Ca8Sb4OH2 (I4/mmm)

This crystal was modelled from Ba8Sb4OH2 (I4/mmm) by replacing Ba by Ca.

How was it computed?
VASP relaxed the cell in PBEsol, with PBE PAW potentials (H, O, Ca_sv, Sb), a 520 eV cutoff, Gaussian smearing of 0.1 eV. A copy was also relaxed with the machine-learned potential MACE-MPA-0.

Computing times, on virtual CPUs of a shared server
Method | k-points | One run
PBEsol (VASP) | 6×6×6 | 3.1 min on 8 CPUs
MACE-MPA-0 | n/a | under 1 s on 1 CPU
One run is the wall time to compute the 15-atom cell from scratch, at fixed geometry with those k-points, plus any analysis of its bands, orbitals and charges, which differs between methods.

What does the calculation predict?
Property | PBEsol | MACE-MPA-0
Band gap (eV) | 0.68 | n/a
Formation energy (eV/atom) | −1.276 | −1.260
Volume per atom (Å³) | 23.52 | 24.40
Bulk modulus (GPa) | n/a | 44
Harmonic-mean electron mass (m_e) | 0.691 | n/a
Harmonic-mean hole mass (m_e) | 0.35 | n/a

In PBEsol the gap is indirect; the valence edge is mainly Sb p; the conduction edge is mainly Ca d.

What is known of its stability?
At 0 K, MACE-MPA-0 finds it unstable, with imaginary vibration in a supercell of 60 atoms (down to 30i cm⁻¹).

Where are the atoms?
data_Ca8Sb4OH2
_symmetry_space_group_name_H-M 'I4/mmm'
_symmetry_Int_Tables_number 139
_cell_length_a 4.598
_cell_length_b 4.598
_cell_length_c 33.385
_cell_angle_alpha 90
_cell_angle_beta 90
_cell_angle_gamma 90
loop_
_atom_site_label
_atom_site_fract_x
_atom_site_fract_y
_atom_site_fract_z
H1 0 0 0.2712
O1 0 0 0
Sb1 0 0 0.4323
Sb2 0 0 0.1786
Ca1 0 0.5 0
Ca2 0 0 0.0819
Ca3 0 0.5 0.25
Ca4 0 0 0.3388